Relaxed structures: WMoS2Se2

Shear strain was applied to WMoS2Se2 between [11-20] and [0001]. The strain is the decrease of the right angle between them, in hundredths of a radian. Only the atoms relaxed in the strained cells.

WMoS2Se2 (P3m1), relaxed in PBE+D3(BJ) (GPAW):
{"group": "P3m1", "cell": {"a": 3.212, "c": 24.83}, "sites": [["Mo", "1a", 0, 0, 0.3785], ["Mo", "1b", "1/3", "2/3", 0.6188], ["S", "1a", 0, 0, 0.5572], ["S", "1b", "1/3", "2/3", 0.3163], ["S", "1b", "1/3", "2/3", 0.4407], ["S", "1b", "1/3", "2/3", 0.807], ["Se", "1a", 0, 0, 0.0599], ["Se", "1a", 0, 0, 0.1977], ["Se", "1a", 0, 0, 0.6877], ["Se", "1b", "1/3", "2/3", 0.9384], ["W", "1a", 0, 0, 0.8691], ["W", "1b", "1/3", "2/3", 0.1287]]}

WMoS2Se2 (P3m1), +1.2% shear strain between [11-20] and [0001], relaxed in PBE+D3(BJ) (GPAW):
12
Lattice="1.6062 0.0096 2.782 1.6062 0.0096 -2.782 0.149 24.83 0" pbc="T T T"
W 3.228 3.216 0.002
S 0.06 7.853 -0.002
S 3.256 10.963 -0.002
Mo 0.096 15.366 0.002
S 0.143 20.037 -0.002
Se 3.338 23.32 -0.002
Se 1.631 1.497 0.929
Se 1.613 4.918 0.929
Mo 1.658 9.407 0.925
S 1.711 13.845 0.929
Se 1.694 17.085 0.929
W 1.741 21.589 0.926

WMoS2Se2 (P3m1), +2.4% shear strain between [11-20] and [0001], relaxed in PBE+D3(BJ) (GPAW):
12
Lattice="1.6062 0.0193 2.782 1.6062 0.0193 -2.782 0.2981 24.83 0" pbc="T T T"
W 3.242 3.235 0.006
S 0.112 7.853 -0.011
S 3.292 10.981 -0.011
Mo 0.197 15.366 0.012
S 0.291 20.038 -0.007
Se 3.468 23.339 -0.007
Se 1.654 1.507 0.933
Se 1.618 4.927 0.933
Mo 1.703 9.416 0.916
S 1.819 13.855 0.94
Se 1.785 17.094 0.94
W 1.88 21.599 0.92

WMoS2Se2 (P3m1), +3.6% shear strain between [11-20] and [0001], relaxed in PBE+D3(BJ) (GPAW):
12
Lattice="1.6062 0.0289 2.782 1.6062 0.0289 -2.782 0.4471 24.83 0" pbc="T T T"
W 3.256 3.254 0.012
S 0.166 7.852 -0.025
S 3.329 10.999 -0.025
Mo 0.298 15.366 0.028
S 0.438 20.039 -0.015
Se 3.598 23.359 -0.015
Se 1.677 1.517 0.939
Se 1.622 4.936 0.939
Mo 1.748 9.424 0.902
W 2.02 21.61 0.913
S 1.928 13.866 0.956
Se 1.877 17.104 0.956
